Relaxed structures: CoFe

The amount of Ni in strained CoFe was varied, by putting it in place of one Co atom in cells of 36, 16 and 8 atoms. In each cell the atoms and the lattice normal to the strained plane relaxed.

CoFe (P-3m1), under +1.5% of biaxial strain in the (0001) plane, spin-polarized, not the ground state, relaxed in PBEsol (VASP):
{"group": "P-3m1", "cell": {"a": 2.485, "c": 7.68}, "sites": [["Co", "2d", "1/3", "2/3", 0.3729], ["Fe", "2d", "1/3", "2/3", 0.8798]]}

Ni substituting for Co in CoFe (P-3m1), under +1.5% of biaxial strain in the (0001) plane, 5.56% Ni, spin-polarized, not the ground state, relaxed in PBEsol (VASP) (doubtful):
{"group": "R3m", "cell": {"a": 7.454, "c": 23.108}, "sites": [["Co", "3a", 0, 0, 0.3208], ["Co", "3a", 0, 0, 0.6536], ["Co", "9b", 0.11, 0.555, 0.5687], ["Co", "9b", 0.1109, 0.2218, 0.5687], ["Co", "9b", 0.1109, 0.5555, 0.9024], ["Co", "18c", 0.0001, 0.3329, 0.3198], ["Fe", "3a", 0, 0, 0.1512], ["Fe", "3a", 0, 0, 0.4843], ["Fe", "3a", 0, 0, 0.8173], ["Fe", "9b", 0.1094, 0.5547, 0.7378], ["Fe", "9b", 0.11, 0.555, 0.4043], ["Fe", "9b", 0.1102, 0.5551, 0.071], ["Fe", "18c", 0.0007, 0.3335, 0.1514], ["Ni", "3a", 0, 0, 0.9866]]}

Ni substituting for Co in CoFe (P-3m1), under +1.5% of biaxial strain in the (0001) plane, 12.5% Ni, spin-polarized, not the ground state, relaxed in PBEsol (VASP) (doubtful):
{"group": "P3m1", "cell": {"a": 4.969, "c": 7.729}, "sites": [["Co", "1c", "2/3", "1/3", 0.627], ["Co", "3d", 0.0016, 0.5008, 0.3741], ["Co", "3d", 0.1671, 0.3342, 0.6271], ["Fe", "1a", 0, 0, 0.8802], ["Fe", "1c", "2/3", "1/3", 0.1191], ["Fe", "3d", 0.0019, 0.5009, 0.879], ["Fe", "3d", 0.1675, 0.3351, 0.1199], ["Ni", "1a", 0, 0, 0.3735]]}
